Relaxed structures: Pb6SnS3Se4

In Pb6SnS3Se4, every Pb atom was replaced by Zn, Ge or Cd. Each began in the structure of Pb6SnS3Se4, and the atoms and the lattice relaxed within its symmetry.

Cd6SnS3Se4 (Cm), held on the lattice of Pb6SnS3Se4, relaxed in PBEsol (VASP):
{"group": "Cm", "cell": {"a": 18.482, "b": 4.238, "c": 10.378, "beta": 111.98}, "sites": [["Cd", "2a", 0.0164, 0, 0.0486], ["Cd", "2a", 0.047, 0.5, 0.7449], ["Cd", "2a", 0.1985, 0.5, 0.1478], ["Cd", "2a", 0.1991, 0, 0.4353], ["Cd", "2a", 0.369, 0.5, 0.6189], ["Cd", "2a", 0.4223, 0, 0.3202], ["S", "2a", 0.2264, 0.5, 0.5808], ["S", "2a", 0.2712, 0, 0.2631], ["S", "2a", 0.414, 0, 0.7754], ["Se", "2a", 0.0719, 0.5, 0.221], ["Se", "2a", 0.1149, 0, 0.9064], ["Se", "2a", 0.3727, 0.5, 0.0618], ["Se", "2a", 0.4736, 0.5, 0.5], ["Sn", "2a", 0.3031, 0, 0.8758]]}
